Relaxed structures: PbO

A uniaxial stress strained a sheet of PbO along a shortest lattice vector. Positive strain is tensile. The atoms and the rest of the lattice relaxed, so that the only stress is the imposed one.

A sheet of PbO, relaxed in PBEsol (VASP):
8
Lattice="4.7165 0 0 0 5.5391 0 0 0 15.7346" pbc="T T F"
Pb 3.537 0.064 6.511
Pb 1.179 2.706 6.511
O 1.179 0.504 7.068
O 3.537 2.266 7.068
O 1.179 3.273 8.667
O 3.537 5.035 8.667
Pb 3.537 2.833 9.224
Pb 1.179 5.476 9.224

A sheet of PbO, relaxed in rev-vdW-DF2 (CP2K):
8
Lattice="4.8356 0 0 0 5.6956 0 0 0 15.7346" pbc="T T F"
Pb 3.627 0.093 6.506
Pb 1.209 2.755 6.506
O 1.209 0.52 7.048
O 3.627 2.328 7.048
O 1.209 3.368 8.686
O 3.627 5.176 8.686
Pb 3.627 2.941 9.229
Pb 1.209 5.602 9.229

A sheet of PbO, +0.5% uniaxial strain along a shortest lattice vector, relaxed in PBEsol (VASP):
8
Lattice="4.74 0 0 0 5.5157 0 0 0 15.7346" pbc="T T F"
Pb 3.555 0.062 6.513
Pb 1.185 2.696 6.513
O 1.185 0.493 7.064
O 3.555 2.265 7.064
O 1.185 3.251 8.671
O 3.555 5.023 8.671
Pb 3.555 2.82 9.222
Pb 1.185 5.453 9.222

A sheet of PbO, +0.5% uniaxial strain along a shortest lattice vector, relaxed in r2SCAN (VASP):
8
Lattice="4.745 0 0 0 5.6344 0 0 0 15.7346" pbc="T T F"
Pb 3.559 0.093 6.511
Pb 1.186 2.724 6.511
O 1.186 0.533 7.092
O 3.559 2.285 7.092
O 1.186 3.35 8.643
O 3.559 5.102 8.643
Pb 3.559 2.91 9.224
Pb 1.186 5.542 9.224

A sheet of PbO, +0.5% uniaxial strain along a shortest lattice vector, relaxed in rev-vdW-DF2 (CP2K):
8
Lattice="4.8594 0 0 0 5.6844 0 0 0 15.7346" pbc="T T F"
Pb 3.645 0.094 6.508
Pb 1.215 2.748 6.508
O 1.215 0.516 7.047
O 3.645 2.326 7.047
O 1.215 3.358 8.688
O 3.645 5.168 8.688
Pb 3.645 2.936 9.227
Pb 1.215 5.591 9.227

A sheet of PbO, +1% uniaxial strain along a shortest lattice vector, relaxed in PBEsol (VASP):
8
Lattice="4.7636 0 0 0 5.4913 0 0 0 15.7346" pbc="T T F"
Pb 3.573 0.061 6.514
Pb 1.191 2.685 6.514
O 1.191 0.481 7.06
O 3.573 2.264 7.06
O 1.191 3.227 8.675
O 3.573 5.01 8.675
Pb 3.573 2.806 9.22
Pb 1.191 5.431 9.22

A sheet of PbO, +1% uniaxial strain along a shortest lattice vector, relaxed in r2SCAN (VASP):
8
Lattice="4.7686 0 0 0 5.6153 0 0 0 15.7346" pbc="T T F"
Pb 3.576 0.092 6.513
Pb 1.192 2.716 6.513
O 1.192 0.524 7.088
O 3.576 2.284 7.088
O 1.192 3.332 8.647
O 3.576 5.091 8.647
Pb 3.576 2.899 9.222
Pb 1.192 5.524 9.222

A sheet of PbO, +1% uniaxial strain along a shortest lattice vector, relaxed in rev-vdW-DF2 (CP2K):
8
Lattice="4.8836 0 0 0 5.6718 0 0 0 15.7346" pbc="T T F"
Pb 3.663 0.094 6.51
Pb 1.221 2.742 6.51
O 1.221 0.512 7.046
O 3.663 2.324 7.046
O 1.221 3.347 8.689
O 3.663 5.16 8.689
Pb 3.663 2.93 9.225
Pb 1.221 5.578 9.225

A sheet of PbO, +2% uniaxial strain along a shortest lattice vector, relaxed in PBEsol (VASP):
8
Lattice="4.8108 0 0 0 5.4447 0 0 0 15.7346" pbc="T T F"
Pb 3.608 0.058 6.518
Pb 1.203 2.664 6.518
O 1.203 0.458 7.052
O 3.608 2.264 7.052
O 1.203 3.18 8.682
O 3.608 4.987 8.682
Pb 3.608 2.781 9.217
Pb 1.203 5.387 9.217

A sheet of PbO, +2% uniaxial strain along a shortest lattice vector, relaxed in r2SCAN (VASP):
8
Lattice="4.8158 0 0 0 5.5764 0 0 0 15.7346" pbc="T T F"
Pb 3.612 0.09 6.516
Pb 1.204 2.698 6.516
O 1.204 0.507 7.081
O 3.612 2.282 7.081
O 1.204 3.295 8.654
O 3.612 5.07 8.654
Pb 3.612 2.878 9.218
Pb 1.204 5.486 9.218

A sheet of PbO, +2% uniaxial strain along a shortest lattice vector, relaxed in rev-vdW-DF2 (CP2K) (doubtful: the result may have an error that comes from the set-up or the analysis):
8
Lattice="4.932 0 0 0 5.6055 0 0 0 15.7346" pbc="T T F"
Pb 3.699 0.091 6.511
Pb 1.233 2.712 6.511
O 1.233 0.478 7.041
O 3.699 2.325 7.041
O 1.233 3.281 8.694
O 3.699 5.127 8.694
Pb 3.699 2.894 9.224
Pb 1.233 5.514 9.224

A sheet of PbO, +2% uniaxial strain along a shortest lattice vector, other dimensions held, relaxed in PBEsol (VASP):
8
Lattice="4.8108 0 0 0 5.5392 0 0 0 15.7346" pbc="T T F"
Pb 3.608 0.077 6.524
Pb 1.203 2.693 6.524
O 1.203 0.489 7.058
O 3.608 2.28 7.058
O 1.203 3.259 8.676
O 3.608 5.05 8.676
Pb 3.608 2.847 9.21
Pb 1.203 5.462 9.21

A sheet of PbO, +2% uniaxial strain along a shortest lattice vector, other dimensions held, relaxed in r2SCAN (VASP):
8
Lattice="4.8158 0 0 0 5.6538 0 0 0 15.7346" pbc="T T F"
Pb 3.612 0.106 6.521
Pb 1.204 2.721 6.521
O 1.204 0.53 7.087
O 3.612 2.297 7.087
O 1.204 3.357 8.647
O 3.612 5.124 8.647
Pb 3.612 2.933 9.213
Pb 1.204 5.548 9.213

A sheet of PbO, +2% uniaxial strain along a shortest lattice vector, other dimensions held, relaxed in rev-vdW-DF2 (CP2K):
8
Lattice="4.932 0 0 0 5.6973 0 0 0 15.7346" pbc="T T F"
Pb 3.699 0.105 6.518
Pb 1.233 2.744 6.518
O 1.233 0.514 7.044
O 3.699 2.335 7.044
O 1.233 3.363 8.69
O 3.699 5.183 8.69
Pb 3.699 2.954 9.217
Pb 1.233 5.592 9.217
